Relaxed structures: In2Ga2SeSTe2

In a sheet of In2Ga2SeSTe2, every In atom was replaced by Cu, Ag or Tl. Each began in the structure of In2Ga2SeSTe2, and the atoms and the in-plane lattice relaxed within its symmetry.

A sheet of Cu2Ga2SeSTe2, unstable to distortion according to a learned potential, relaxed in PBE (GPAW):
8
Lattice="-6.2242 -3.5935 0 1.9471 -3.3725 0 0 0 17.8837" pbc="T T F"
Se -2.765 -3.845 7.398
S -0.664 -0.383 7.522
Cu -4.936 -2.85 7.745
Cu -0.664 -2.632 7.696
Ga -3.482 -2.01 9.555
Ga 0.559 -1.925 9.699
Te -5.504 -3.178 10.991
Te -1.472 -3.098 11.021

A sheet of Ag2Ga2SeSTe2, unstable to distortion according to a learned potential, relaxed in PBE (GPAW):
8
Lattice="-6.9626 -4.0199 0 1.8351 -3.1785 0 0 0 18.0279" pbc="T T F"
Ag -5.746 -3.318 7.215
Ag -1.175 -2.797 7.19
Se -3.277 -4.011 7.861
S -0.74 -0.427 8.034
Ga -3.899 -2.251 9.768
Ga 0.486 -1.839 9.796
Te -5.944 -3.432 11.17
Te -1.564 -3.022 11.173

A sheet of Tl2Ga2SeSTe2, relaxed in PBE (GPAW):
8
Lattice="-6.1819 -3.5691 0 2.0618 -3.5711 0 0 0 18.2622" pbc="T T F"
Se -2.062 -3.571 6.455
S 0 0 6.646
Tl -4.133 -2.386 7.802
Tl 0.009 -2.375 7.802
Ga -4.122 -2.38 10.468
Ga 0.004 -2.379 10.471
Te -2.059 -3.57 11.749
Te -6.181 -3.569 11.754

A sheet of Ag2Ga2SeSTe2, held on the lattice of In2Ga2SeSTe2, relaxed in PBE (GPAW):
8
Lattice="-6.0817 -3.5113 0 2.038 -3.5299 0 0 0 18.1442" pbc="T T F"
Ag -4.918 -5.193 7.326
Se -0.982 -2.92 7.346
Ag -3.207 -1.851 7.265
S -5.123 -2.958 8.019
Ga -0.999 -2.93 9.764
Ga -5.052 -2.917 10.258
Te -1.107 -0.639 11.193
Te -2.917 -4.037 11.354
